Relaxed structures from a DFT study of P on O's site in ZnO (P63mc)

They can include metastable forms and reference structures, such as a clean host or a free molecule. Learned potentials proposed many of the starting structures, and made any amorphous part.

A periodic cell (O35PZn36, charge -1), relaxed in r2SCAN:
72
Lattice="9.7064 0 0 4.8532 8.406 0 0 0 10.4233" pbc="T T T"
Zn 3.215 1.859 0.005
Zn 6.515 1.857 0.005
Zn 4.869 4.683 0.045
Zn 8.135 4.661 0.002
Zn 11.302 4.662 0.001
Zn 6.481 7.527 0.009
Zn 9.713 7.478 0.007
Zn 12.95 7.524 0.007
P 9.703 1.845 1.953
O 3.317 1.867 1.97
O 6.39 1.863 1.97
O 4.858 4.674 2.007
O 8.065 4.731 1.968
O 11.355 4.728 1.968
O 6.519 7.408 1.973
O 12.891 7.398 1.971
O 9.704 7.468 1.984
Zn 4.851 0.908 2.629
Zn 3.219 3.727 2.574
Zn 6.494 3.724 2.573
Zn 8.105 6.539 2.631
Zn 11.298 6.536 2.629
Zn 4.853 6.566 2.575
Zn 1.786 0.843 2.701
Zn 7.919 0.832 2.696
Zn 9.71 3.896 2.69
O 4.858 0.925 4.6
O 3.249 3.747 4.564
O 6.469 3.746 4.563
O 4.859 6.535 4.567
O 11.316 6.545 4.599
O 8.109 6.551 4.603
O 1.703 0.897 4.696
O 8.021 0.895 4.693
O 9.713 3.819 4.686
Zn 9.716 1.868 5.049
Zn 3.282 1.907 5.241
Zn 6.443 1.904 5.231
Zn 4.862 4.677 5.207
Zn 8.055 4.69 5.227
Zn 11.371 4.687 5.233
Zn 6.471 7.432 5.238
Zn 12.953 7.431 5.234
Zn 9.717 7.48 5.257
O 9.7 1.865 7.085
O 3.267 1.895 7.2
O 6.434 1.894 7.192
O 4.853 4.672 7.187
O 8.05 4.686 7.189
O 11.361 4.684 7.194
O 6.463 7.432 7.198
O 12.945 7.429 7.195
O 9.706 7.473 7.223
Zn 1.619 0.93 7.688
Zn 8.072 0.926 7.689
Zn 9.702 3.74 7.682
Zn 4.851 0.935 7.854
Zn 3.244 3.743 7.856
Zn 6.46 3.74 7.851
Zn 4.85 6.527 7.858
Zn 8.085 6.536 7.851
Zn 11.322 6.535 7.851
O 1.679 0.917 9.639
O 8.046 0.914 9.639
O 9.717 3.804 9.635
O 4.862 0.94 9.812
O 3.248 3.747 9.823
O 6.482 3.743 9.819
O 4.861 6.55 9.824
O 8.093 6.547 9.809
O 11.332 6.548 9.809
Zn 9.717 1.881 10.167

A periodic cell (O35PZn36, charge +1), relaxed in r2SCAN:
72
Lattice="9.7064 0 0 4.8532 8.406 0 0 0 10.4233" pbc="T T T"
Zn 4.871 4.678 0.045
Zn 11.359 4.685 0.03
Zn 12.953 7.45 0.026
Zn 6.541 1.855 0.063
Zn 8.146 4.631 0.055
Zn 2.102 0.658 1.673
O 3.568 1.905 1.765
O 6.613 7.162 1.768
O 6.632 1.813 2.031
O 8.214 4.545 2.023
O 4.89 4.649 2
O 11.354 4.677 1.983
O 12.945 7.427 1.98
O 9.724 7.46 1.97
Zn 5 0.904 2.622
Zn 3.245 3.687 2.554
Zn 6.514 3.707 2.601
Zn 8.192 6.41 2.618
Zn 11.346 6.518 2.604
Zn 4.903 6.554 2.555
Zn 8.124 0.82 2.813
Zn 9.813 3.726 2.795
P 10.278 1.515 2.962
O 1.262 1.139 4.528
O 3.15 3.771 4.539
O 4.782 6.601 4.54
O 4.698 0.971 4.569
O 6.395 3.779 4.572
O 7.982 6.646 4.566
O 11.263 6.576 4.571
O 7.881 0.962 4.824
O 9.585 3.892 4.809
Zn 3.092 1.927 5.139
Zn 4.778 4.721 5.138
Zn 6.356 7.569 5.135
Zn 11.288 4.736 5.243
Zn 9.655 7.501 5.184
Zn 6.269 1.951 5.266
Zn 7.922 4.797 5.258
Zn 12.87 7.473 5.25
Zn 9.359 2.067 5.469
O 3.19 1.877 7.128
O 4.839 4.677 7.118
O 6.436 7.507 7.125
O 9.687 7.476 7.148
O 6.413 1.924 7.233
O 8.013 4.684 7.226
O 11.306 4.697 7.21
O 12.903 7.469 7.217
O 9.67 1.886 7.399
Zn 8.07 6.562 7.749
Zn 1.634 0.923 7.796
Zn 4.822 0.923 7.754
Zn 7.968 0.909 7.824
Zn 3.226 3.772 7.752
Zn 9.668 3.846 7.821
Zn 4.815 6.525 7.753
Zn 11.281 6.553 7.843
Zn 6.408 3.771 7.89
O 4.986 0.892 9.719
O 3.26 3.803 9.721
O 4.821 6.505 9.722
O 8.199 6.456 9.715
O 8.141 0.911 9.819
O 9.762 3.72 9.815
O 11.344 6.533 9.801
O 1.758 0.864 9.881
O 6.496 3.729 9.863
Zn 9.788 1.835 9.999
Zn 3.476 1.974 10.218
Zn 6.513 7.233 10.22
Zn 9.737 7.465 10.421

A periodic cell (O35PZn36, charge +1, atomic moments summing to 1.5 μB), relaxed in r2SCAN:
72
Lattice="9.7064 0 0 4.8532 8.406 0 0 0 10.4233" pbc="T T T"
P 9.701 1.867 1.926
O 3.267 1.87 1.963
O 6.43 1.878 1.968
O 4.836 4.666 1.972
O 8.06 4.713 1.964
O 11.306 4.683 1.981
O 6.503 7.405 1.956
O 9.714 7.483 1.977
O 12.915 7.454 1.977
Zn 4.847 0.926 2.616
Zn 3.222 3.744 2.597
Zn 6.462 3.758 2.597
Zn 4.851 6.529 2.585
Zn 8.12 6.534 2.619
Zn 11.301 6.525 2.615
Zn 1.856 0.765 2.683
Zn 7.82 0.8 2.759
Zn 9.66 3.949 2.764
O 1.641 0.931 4.606
O 4.86 0.94 4.577
O 3.232 3.756 4.566
O 6.475 3.752 4.572
O 4.851 6.546 4.558
O 8.106 6.56 4.584
O 11.329 6.556 4.579
O 8.055 0.924 4.67
O 9.707 3.811 4.706
Zn 3.268 1.909 5.21
Zn 9.709 1.897 5.189
Zn 4.855 4.681 5.207
Zn 6.467 7.443 5.212
Zn 9.722 7.487 5.244
Zn 6.436 1.917 5.255
Zn 8.047 4.711 5.264
Zn 11.368 4.708 5.262
Zn 12.955 7.435 5.254
O 3.267 1.889 7.164
O 6.451 1.884 7.207
O 9.712 1.864 7.177
O 4.851 4.673 7.179
O 8.068 4.679 7.22
O 11.344 4.681 7.22
O 6.47 7.438 7.165
O 12.945 7.447 7.206
O 9.711 7.476 7.207
Zn 1.659 0.913 7.688
Zn 8.065 0.921 7.729
Zn 9.705 3.757 7.746
Zn 4.848 0.931 7.836
Zn 3.246 3.739 7.835
Zn 6.453 3.745 7.839
Zn 4.858 6.528 7.835
Zn 8.093 6.545 7.833
Zn 11.32 6.542 7.844
O 1.712 0.89 9.657
O 8.074 0.92 9.713
O 9.717 3.736 9.739
O 4.876 0.939 9.804
O 3.236 3.738 9.808
O 6.481 3.745 9.809
O 4.866 6.548 9.807
O 8.114 6.537 9.796
O 11.334 6.537 9.814
Zn 9.768 1.815 10.055
Zn 3.251 1.867 10.395
Zn 6.494 1.878 10.4
Zn 4.859 4.676 10.422
Zn 8.11 4.675 10.409
Zn 11.322 4.669 10.416
Zn 6.498 7.476 10.399
Zn 9.718 7.48 10.416
Zn 12.953 7.481 10.407

A periodic cell (O35PZn36, charge +3), relaxed in r2SCAN:
72
Lattice="9.7064 0 0 4.8532 8.406 0 0 0 10.4233" pbc="T T T"
Zn 6.463 7.37 0.148
O 1.429 1.112 0.211
P 1.413 1.704 1.757
O 6.355 1.857 1.947
O 3.018 2.058 1.886
O 8.209 4.475 1.935
O 4.855 4.565 1.899
O 11.364 4.848 1.939
O 9.641 7.535 1.967
O 12.981 7.533 1.977
O 6.522 7.04 2.07
Zn 9.873 3.629 2.431
Zn 4.696 0.969 2.571
Zn 6.497 3.74 2.565
Zn 3.211 3.936 2.649
Zn 8.241 6.313 2.619
Zn 4.745 6.372 2.569
Zn 11.278 6.653 2.594
Zn 7.732 0.818 2.737
Zn 1.378 0.09 3.285
O 4.791 0.977 4.521
O 9.766 3.674 4.453
O 6.468 3.757 4.529
O 4.881 6.577 4.547
O 11.332 6.621 4.548
O 8.085 0.975 4.603
O 3.229 3.759 4.579
O 8.141 6.491 4.581
O 1.597 0.788 5.06
Zn 8.146 4.592 5.131
Zn 11.305 4.743 5.122
Zn 3.251 1.93 5.242
Zn 6.403 1.916 5.193
Zn 4.867 4.678 5.201
Zn 9.705 7.517 5.203
Zn 12.967 7.469 5.224
Zn 9.657 1.925 5.281
Zn 6.541 7.113 5.461
O 6.409 1.906 7.147
O 8.056 4.704 7.102
O 11.319 4.753 7.082
O 4.849 4.718 7.158
O 9.665 7.5 7.166
O 12.944 7.485 7.173
Zn 1.609 0.898 7.304
O 3.218 1.929 7.258
O 9.665 1.913 7.369
O 6.456 7.406 7.369
Zn 7.953 0.914 7.748
Zn 3.204 3.84 7.733
Zn 9.709 3.898 7.694
Zn 4.835 0.935 7.789
Zn 6.458 3.774 7.77
Zn 11.296 6.592 7.779
Zn 4.781 6.53 7.902
Zn 8.13 6.511 7.888
O 6.468 3.763 9.747
O 3.197 3.854 9.715
O 9.73 3.888 9.687
O 11.31 6.637 9.749
O 4.814 0.955 9.779
O 8.018 0.962 9.755
Zn 9.571 2.016 9.762
O 8.068 6.578 9.843
O 4.837 6.606 9.857
Zn 3.341 2.038 10.195
Zn 6.433 1.921 10.395
Zn 4.862 4.705 10.362
Zn 8.069 4.689 10.403
Zn 11.325 4.797 10.401
Zn 9.695 7.498 10.419
Zn 12.915 7.523 10.419

A periodic cell (O35PZn36, atomic moments summing to 0.7 μB), relaxed in r2SCAN:
72
Lattice="9.7064 0 0 4.8532 8.406 0 0 0 10.4233" pbc="T T T"
Zn 4.86 4.676 0.017
P 9.711 1.851 1.936
O 3.243 1.846 1.979
O 6.443 1.857 1.976
O 4.831 4.653 1.988
O 8.04 4.739 1.955
O 11.316 4.694 1.973
O 6.513 7.379 1.956
O 12.914 7.438 1.974
O 9.721 7.486 1.98
Zn 4.839 0.93 2.616
Zn 3.209 3.723 2.591
Zn 6.471 3.742 2.579
Zn 4.857 6.532 2.578
Zn 8.124 6.546 2.625
Zn 11.306 6.526 2.616
Zn 1.774 0.757 2.719
Zn 9.65 3.928 2.7
Zn 7.864 0.791 2.778
O 4.868 0.937 4.582
O 3.243 3.743 4.566
O 6.471 3.745 4.56
O 4.858 6.537 4.561
O 8.115 6.559 4.593
O 11.33 6.555 4.582
O 1.685 0.903 4.676
O 8.044 0.909 4.706
O 9.711 3.811 4.669
Zn 9.728 1.884 5.124
Zn 3.282 1.901 5.238
Zn 4.858 4.674 5.208
Zn 8.053 4.699 5.231
Zn 11.368 4.697 5.231
Zn 6.473 7.427 5.242
Zn 6.441 1.913 5.258
Zn 12.961 7.425 5.26
Zn 9.727 7.488 5.251
O 9.712 1.873 7.126
O 3.271 1.891 7.194
O 6.445 1.891 7.21
O 4.853 4.671 7.183
O 8.054 4.689 7.187
O 11.362 4.691 7.188
O 6.468 7.435 7.195
O 12.949 7.441 7.211
O 9.714 7.479 7.215
Zn 1.637 0.924 7.695
Zn 8.081 0.931 7.708
Zn 9.707 3.762 7.692
Zn 3.243 3.742 7.844
Zn 6.462 3.747 7.845
Zn 4.856 6.525 7.849
Zn 8.094 6.541 7.839
Zn 11.323 6.538 7.849
Zn 4.853 0.934 7.852
O 9.715 3.805 9.65
O 1.684 0.91 9.652
O 8.063 0.923 9.674
O 4.867 0.946 9.819
O 3.237 3.74 9.817
O 6.48 3.747 9.815
O 4.864 6.545 9.818
O 11.339 6.55 9.815
O 8.106 6.551 9.798
Zn 9.738 1.886 10.121
Zn 3.222 1.859 10.411
Zn 6.507 1.87 10.407
Zn 8.124 4.675 10.407
Zn 11.306 4.669 10.41
Zn 6.491 7.505 10.409
Zn 9.717 7.48 10.421
Zn 12.957 7.508 10.409

A periodic cell (O35PZn36, charge +2, atomic moments summing to 0.7 μB), relaxed in r2SCAN:
72
Lattice="9.7064 0 0 4.8532 8.406 0 0 0 10.4233" pbc="T T T"
Zn 6.525 1.872 0.046
Zn 4.861 4.666 0.008
Zn 11.356 4.684 0.044
Zn 12.967 7.455 0.033
Zn 8.136 4.631 0.05
Zn 2.059 0.594 1.648
O 6.606 7.117 1.747
O 3.481 1.877 1.802
O 6.581 1.84 2.021
O 8.187 4.546 2.021
O 4.859 4.644 1.97
O 11.319 4.635 2.016
O 9.743 7.454 1.969
O 12.981 7.482 2.009
Zn 4.956 0.9 2.617
Zn 3.251 3.685 2.565
Zn 6.482 3.732 2.594
Zn 8.202 6.415 2.613
Zn 4.913 6.524 2.556
Zn 11.361 6.51 2.596
Zn 8.017 0.845 2.808
Zn 9.748 3.753 2.815
P 10.326 1.502 3.034
O 1.254 1.161 4.528
O 3.159 3.766 4.541
O 4.807 6.609 4.534
O 4.739 0.972 4.573
O 6.407 3.781 4.564
O 8.012 6.645 4.561
O 11.297 6.586 4.56
O 7.967 0.987 4.772
O 9.61 3.883 4.8
Zn 4.789 4.723 5.142
Zn 3.177 1.949 5.191
Zn 6.392 7.516 5.178
Zn 9.682 7.499 5.19
Zn 6.318 1.952 5.257
Zn 7.937 4.794 5.253
Zn 11.312 4.752 5.255
Zn 12.898 7.481 5.255
Zn 9.383 2.104 5.551
O 4.839 4.675 7.115
O 6.449 7.504 7.146
O 9.709 7.475 7.15
O 3.197 1.876 7.152
O 6.43 1.91 7.214
O 8.021 4.682 7.213
O 11.309 4.702 7.214
O 12.913 7.479 7.21
O 9.676 1.889 7.456
Zn 8.096 6.558 7.748
Zn 1.651 0.915 7.811
Zn 4.833 0.92 7.762
Zn 3.227 3.778 7.763
Zn 9.67 3.876 7.849
Zn 4.816 6.521 7.752
Zn 7.96 0.899 7.856
Zn 6.413 3.764 7.866
Zn 11.301 6.555 7.857
O 4.97 0.899 9.729
O 3.241 3.786 9.731
O 4.814 6.502 9.718
O 8.22 6.451 9.711
O 8.13 0.915 9.844
O 6.495 3.735 9.838
O 9.761 3.725 9.835
O 11.363 6.531 9.822
O 1.742 0.844 9.91
Zn 9.783 1.838 9.948
Zn 3.452 1.961 10.24
Zn 6.523 7.197 10.186
Zn 9.748 7.467 10.417

A periodic cell (O35PZn36, charge +5), relaxed in r2SCAN:
72
Lattice="9.7064 0 0 4.8532 8.406 0 0 0 10.4233" pbc="T T T"
Zn 4.856 4.7 -0.001
O 1.542 1.008 0.064
P 1.411 1.179 1.687
O 6.462 1.914 1.904
O 8.115 4.532 1.916
O 11.296 4.649 1.948
O 2.882 1.738 2.045
O 4.831 4.749 1.973
O 9.676 7.475 1.964
O 12.943 7.524 1.951
O 6.407 8.063 2.159
Zn 4.93 0.932 2.455
Zn 8.286 6.304 2.541
Zn 9.753 3.724 2.616
Zn 3.22 3.816 2.597
Zn 6.413 3.772 2.569
Zn 11.347 6.524 2.55
Zn 4.814 6.607 2.619
Zn 7.878 0.86 2.673
Zn 2.757 0.191 3.787
O 4.618 0.92 4.448
O 9.658 3.713 4.545
O 3.202 3.76 4.538
O 6.408 3.753 4.519
O 11.289 6.561 4.504
O 7.976 6.671 4.475
O 8.031 0.97 4.573
O 4.827 6.568 4.56
Zn 6.371 1.904 5.136
Zn 8.021 4.662 5.135
Zn 11.29 4.705 5.147
O 1.636 0.904 5.186
Zn 9.623 1.887 5.237
Zn 4.814 4.693 5.184
Zn 9.744 7.45 5.231
Zn 12.896 7.47 5.189
Zn 3.328 2.113 5.481
Zn 6.304 7.233 5.551
O 6.37 1.908 7.082
O 4.805 4.716 7.144
O 8.006 4.72 7.082
O 11.293 4.712 7.101
O 12.891 7.475 7.134
O 9.669 7.484 7.158
Zn 1.594 0.959 7.338
O 3.243 1.94 7.437
O 9.625 1.91 7.372
O 6.426 7.443 7.491
Zn 7.918 0.911 7.689
Zn 9.65 3.889 7.682
Zn 4.884 0.902 7.827
Zn 6.406 3.769 7.753
Zn 3.182 3.893 7.833
Zn 8.137 6.501 7.839
Zn 11.292 6.547 7.797
Zn 4.693 6.514 7.876
O 8.021 0.918 9.701
Zn 9.6 1.931 9.664
O 6.429 3.768 9.729
O 9.71 3.806 9.695
O 4.863 0.907 9.822
O 3.209 3.814 9.814
O 8.108 6.524 9.838
O 11.315 6.547 9.762
O 4.798 6.578 9.85
Zn 3.339 1.965 10.05
Zn 6.468 7.399 10.054
Zn 6.48 1.925 10.335
Zn 8.065 4.617 10.349
Zn 11.285 4.709 10.402
Zn 9.73 7.447 10.398
Zn 12.883 7.507 10.403

A periodic cell (O35PZn36, charge +4, atomic moments summing to 0.6 μB), relaxed in r2SCAN:
72
Lattice="9.7064 0 0 4.8532 8.406 0 0 0 10.4233" pbc="T T T"
Zn 11.338 4.716 0.003
O 1.484 0.998 0.182
P 1.731 0.846 1.767
O 3.105 1.599 1.929
O 6.33 1.914 1.946
O 4.804 4.683 1.902
O 7.994 4.747 1.95
O 9.77 7.433 1.922
O 6.635 7.682 1.893
O 11.298 4.593 1.974
O 12.98 7.519 1.97
Zn 4.867 0.824 2.634
Zn 7.819 0.911 2.566
Zn 3.231 3.766 2.603
Zn 6.412 3.772 2.594
Zn 9.593 3.895 2.571
Zn 4.806 6.501 2.594
Zn 11.367 6.491 2.561
Zn 8.193 6.553 2.63
Zn 10.105 1.582 3.503
O 8.243 1.003 4.531
O 3.257 3.7 4.529
O 6.481 3.744 4.543
O 4.906 6.548 4.516
O 11.37 6.532 4.517
O 4.845 0.927 4.567
O 9.714 3.624 4.565
O 8.102 6.579 4.565
O 1.434 1.042 5.078
Zn 11.352 4.665 5.148
Zn 12.985 7.471 5.143
Zn 3.26 1.879 5.222
Zn 6.457 1.894 5.154
Zn 4.866 4.674 5.181
Zn 8.067 4.706 5.161
Zn 6.481 7.449 5.226
Zn 9.769 7.453 5.199
Zn 9.392 2.104 5.8
O 6.512 1.865 7.115
O 8.109 4.644 7.124
O 4.866 4.659 7.139
O 11.339 4.666 7.108
O 9.748 7.454 7.148
O 12.964 7.47 7.101
O 3.284 1.882 7.25
Zn 1.651 0.914 7.341
O 6.483 7.423 7.252
Zn 4.909 0.899 7.742
O 9.694 1.881 7.69
Zn 8.151 6.513 7.742
Zn 6.479 3.732 7.76
Zn 3.243 3.781 7.752
Zn 4.82 6.502 7.751
Zn 11.362 6.524 7.755
Zn 7.929 0.804 7.887
Zn 9.739 3.956 7.894
O 4.858 0.897 9.736
O 6.456 3.755 9.737
O 4.808 6.547 9.749
O 11.35 6.527 9.729
O 8.138 6.559 9.731
O 3.196 3.759 9.753
O 7.992 0.903 9.856
Zn 9.553 1.957 9.888
O 9.691 3.836 9.857
Zn 3.358 1.936 10.145
Zn 6.473 7.3 10.141
Zn 4.842 4.669 10.348
Zn 6.407 1.923 10.397
Zn 8.025 4.711 10.405
Zn 12.917 7.443 10.418
Zn 9.762 7.45 10.374

A periodic cell (O35PZn36, charge +5), relaxed in r2SCAN:
72
Lattice="9.7064 0 0 4.8532 8.406 0 0 0 10.4233" pbc="T T T"
O 1.432 0.946 0.048
P 1.215 0.864 1.664
O 6.789 1.895 1.914
O 11.264 4.647 1.944
O 8.021 4.73 1.897
O 12.955 7.492 1.945
O 4.768 4.561 1.964
O 9.695 7.521 1.975
O 6.355 7.74 1.985
O 2.49 1.626 2.219
Zn 8.068 6.559 2.441
Zn 8.435 0.937 2.51
Zn 11.359 6.523 2.542
Zn 5.438 0.801 2.624
Zn 3.117 3.699 2.603
Zn 6.441 3.735 2.556
Zn 4.75 6.422 2.574
Zn 9.628 4.073 2.698
Zn 2.924 0.414 3.767
O 8.002 6.804 4.449
O 4.753 0.983 4.471
O 8.154 1.002 4.469
O 3.202 3.743 4.543
O 6.456 3.796 4.506
O 4.834 6.545 4.518
O 11.301 6.573 4.495
O 9.663 3.802 4.583
Zn 6.543 1.949 5.126
Zn 8.019 4.787 5.128
Zn 12.922 7.52 5.097
O 1.694 0.944 5.18
Zn 9.692 1.953 5.229
Zn 4.829 4.686 5.163
Zn 11.335 4.739 5.196
Zn 9.772 7.469 5.245
Zn 6.312 7.31 5.451
Zn 3.416 2.161 5.568
O 6.413 1.907 7.066
O 4.787 4.645 7.123
O 8.005 4.75 7.074
O 11.313 4.706 7.141
O 12.892 7.463 7.054
O 9.692 7.513 7.167
Zn 1.595 0.948 7.321
O 9.636 1.923 7.362
O 6.404 7.432 7.441
O 3.256 1.907 7.486
Zn 7.947 0.877 7.667
Zn 6.425 3.766 7.748
Zn 9.641 3.903 7.673
Zn 4.678 6.468 7.781
Zn 8.144 6.538 7.81
Zn 11.31 6.559 7.791
Zn 4.936 0.922 7.866
Zn 3.18 3.861 7.899
Zn 9.553 1.952 9.637
O 8.013 0.877 9.67
O 6.436 3.758 9.725
O 9.667 3.821 9.692
O 4.743 6.483 9.767
O 11.297 6.547 9.756
O 8.112 6.582 9.805
O 4.861 0.953 9.863
O 3.151 3.735 9.87
Zn 6.401 7.327 9.932
Zn 3.253 1.879 10.12
Zn 8.041 4.679 10.333
Zn 6.512 1.921 10.364
Zn 4.823 4.627 10.413
Zn 11.251 4.712 10.397
Zn 9.736 7.487 10.406
Zn 12.888 7.475 10.399

A periodic cell (O35PZn36, charge +2, atomic moments summing to 0.7 μB), relaxed in r2SCAN:
72
Lattice="9.7064 0 0 4.8532 8.406 0 0 0 10.4233" pbc="T T T"
Zn 6.516 1.96 0.124
Zn 13.035 7.479 0.117
O 8.534 1.203 0.207
P 9.369 1.675 1.599
O 3.153 1.832 1.929
O 4.776 4.633 1.921
O 11.248 4.638 1.921
O 7.974 4.733 1.92
O 6.463 7.344 1.919
O 9.689 7.478 1.94
O 6.381 1.843 2.083
O 12.86 7.419 2.075
Zn 1.605 0.78 2.504
Zn 9.571 3.803 2.491
Zn 4.73 0.903 2.607
Zn 3.166 3.71 2.552
Zn 6.405 3.768 2.588
Zn 4.832 6.479 2.58
Zn 8.098 6.545 2.593
Zn 11.219 6.462 2.606
Zn 7.686 0.71 2.969
O 1.598 0.93 4.491
O 3.227 3.744 4.52
O 9.688 3.743 4.485
O 4.85 6.523 4.545
O 4.844 0.926 4.567
O 6.444 3.756 4.551
O 8.115 6.563 4.552
O 11.303 6.556 4.565
O 8.056 0.928 4.853
Zn 3.223 1.884 5.126
Zn 8.059 4.694 5.122
Zn 11.322 4.675 5.125
Zn 6.469 7.448 5.126
Zn 9.764 1.919 5.155
Zn 6.345 1.955 5.246
Zn 4.829 4.671 5.204
Zn 12.948 7.336 5.24
Zn 9.706 7.484 5.238
O 3.317 1.901 7.1
O 8.052 4.71 7.091
O 11.392 4.745 7.098
O 6.476 7.433 7.094
O 6.494 1.915 7.225
O 4.869 4.682 7.175
O 9.739 7.506 7.204
O 12.991 7.476 7.219
Zn 8.128 0.96 7.297
O 9.793 1.93 7.277
Zn 1.779 0.859 7.615
Zn 9.722 3.934 7.608
Zn 4.886 0.957 7.835
Zn 3.246 3.75 7.766
Zn 6.481 3.783 7.825
Zn 4.894 6.526 7.825
Zn 8.106 6.559 7.763
Zn 11.349 6.577 7.829
O 1.808 0.894 9.618
Zn 10.088 2.111 9.61
O 9.76 3.951 9.611
O 3.248 3.752 9.748
O 8.149 6.586 9.726
O 5.004 0.985 9.807
O 6.522 3.745 9.795
O 4.879 6.585 9.796
O 11.432 6.664 9.8
Zn 3.347 1.894 10.389
Zn 4.879 4.689 10.385
Zn 8.115 4.741 10.389
Zn 11.399 4.778 10.384
Zn 6.533 7.477 10.388
Zn 9.745 7.506 10.397

A periodic cell (O69PZn70, charge -1), relaxed in r2SCAN:
140
Lattice="9.7064 5.604 -5.2116 3.2355 11.208 5.2116 11.3242 -2.802 5.2116" pbc="T T T"
O 7.997 4.56 -3.254
O 11.399 4.578 -3.249
P 9.7 7.467 -3.242
Zn 6.399 3.666 -2.604
Zn 9.702 3.791 -2.644
Zn 7.897 6.421 -2.542
Zn 11.51 6.437 -2.53
O 1.675 0.915 -0.786
O 9.7 3.744 -0.661
O 12.963 3.725 -0.66
O 16.192 3.728 -0.654
O 6.441 3.717 -0.628
O 14.603 6.526 -0.627
O 12.944 9.34 -0.642
O 11.337 12.183 -0.628
O 8.015 6.494 -0.55
O 11.403 6.497 -0.541
O 9.712 9.423 -0.548
Zn 9.707 7.47 -0.16
Zn 9.7 1.872 -0.071
Zn 12.959 1.86 -0.057
Zn 3.208 1.847 0.01
Zn 6.465 1.852 -0.003
Zn 8.075 4.629 0.008
Zn 11.331 4.624 -0.004
Zn 17.838 4.643 -0.006
Zn 4.829 4.656 0.008
Zn 14.577 4.652 -0.017
Zn 6.431 7.478 0.008
Zn 12.993 7.482 0.007
Zn 16.228 7.456 -0.01
Zn 8.056 10.299 -0.005
Zn 11.357 10.31 0.005
Zn 14.562 10.275 -0.035
Zn 12.953 13.126 -0.01
O 9.7 1.878 1.9
O 12.964 1.875 1.911
O 9.706 7.471 1.88
O 14.555 10.271 1.946
O 17.772 10.299 1.928
O 16.19 13.04 1.928
O 4.892 -0.952 1.954
O 3.369 1.849 1.975
O 16.141 1.846 1.966
O 6.529 1.867 1.967
O 11.306 4.644 1.971
O 17.662 4.643 1.958
O 4.844 4.665 1.981
O 8.082 4.654 1.984
O 14.505 4.662 1.953
O 1.672 4.795 1.972
O 6.453 7.474 1.983
O 12.958 7.473 1.981
O 16.198 7.455 1.964
O 19.373 7.579 1.959
O 8.058 10.268 1.969
O 11.333 10.285 1.979
O 9.67 13.028 1.953
O 12.938 13.098 1.964
Zn 11.328 0.955 2.477
Zn 8.101 6.546 2.533
Zn 11.306 6.536 2.523
Zn 9.696 9.324 2.524
Zn 16.178 9.329 2.548
Zn 14.552 12.147 2.548
Zn 4.947 0.906 2.61
Zn 8.132 0.921 2.592
Zn 14.53 0.915 2.608
Zn 3.202 3.715 2.582
Zn 6.46 3.73 2.591
Zn 9.694 3.718 2.6
Zn 12.913 3.717 2.603
Zn 16.086 3.708 2.606
Zn 4.841 6.532 2.591
Zn 14.576 6.521 2.57
Zn 17.843 6.504 2.568
Zn 6.449 9.339 2.6
Zn 12.941 9.339 2.578
Zn 19.398 9.416 2.577
Zn 8.057 12.123 2.605
Zn 17.813 12.15 2.555
Zn 11.317 12.161 2.57
Zn 16.24 14.889 2.578
Zn 21.041 6.747 2.671
O 9.662 -1.894 4.41
O 11.338 0.997 4.421
O 8.093 6.54 4.525
O 11.31 6.529 4.515
O 14.561 6.525 4.542
O 9.692 9.332 4.515
O 16.186 9.339 4.53
O 19.415 9.359 4.55
O 11.314 12.149 4.542
O 14.565 12.149 4.53
O 17.813 12.149 4.528
O 8.13 0.915 4.567
O 14.539 0.919 4.581
O 6.473 3.724 4.572
O 9.708 3.727 4.569
O 12.937 3.735 4.573
O 16.148 3.718 4.583
O 4.844 6.545 4.572
O 17.8 6.526 4.551
O 6.464 9.345 4.569
O 12.936 9.336 4.554
O 3.24 9.384 4.568
O 8.085 12.137 4.575
O 21.033 12.154 4.557
Zn 11.328 -0.926 4.958
Zn 12.931 7.451 5.133
Zn 16.178 7.462 5.142
Zn 11.3 10.274 5.133
Zn 14.563 10.276 5.128
Zn 9.758 1.847 5.21
Zn 12.914 1.855 5.217
Zn 8.095 4.676 5.164
Zn 11.319 4.674 5.186
Zn 14.546 4.672 5.207
Zn 6.479 7.474 5.164
Zn 9.709 7.473 5.158
Zn 4.86 10.328 5.213
Zn 8.089 10.266 5.186
Zn 17.797 10.288 5.154
Zn 21.024 10.294 5.194
Zn 19.419 13.076 5.201
Zn 22.648 13.126 5.205
O 9.72 7.479 7.137
O 12.949 7.454 7.106
O 16.183 7.462 7.113
O 11.312 10.289 7.106
O 14.565 10.277 7.105
O 17.811 10.287 7.122
O 11.328 4.711 7.164
O 14.588 4.722 7.178
Zn 12.929 9.332 7.677
Zn 16.197 9.332 7.693
Zn 12.966 3.83 7.82
Zn 11.336 6.57 7.799
Zn 14.57 6.582 7.805
Zn 9.742 9.332 7.8
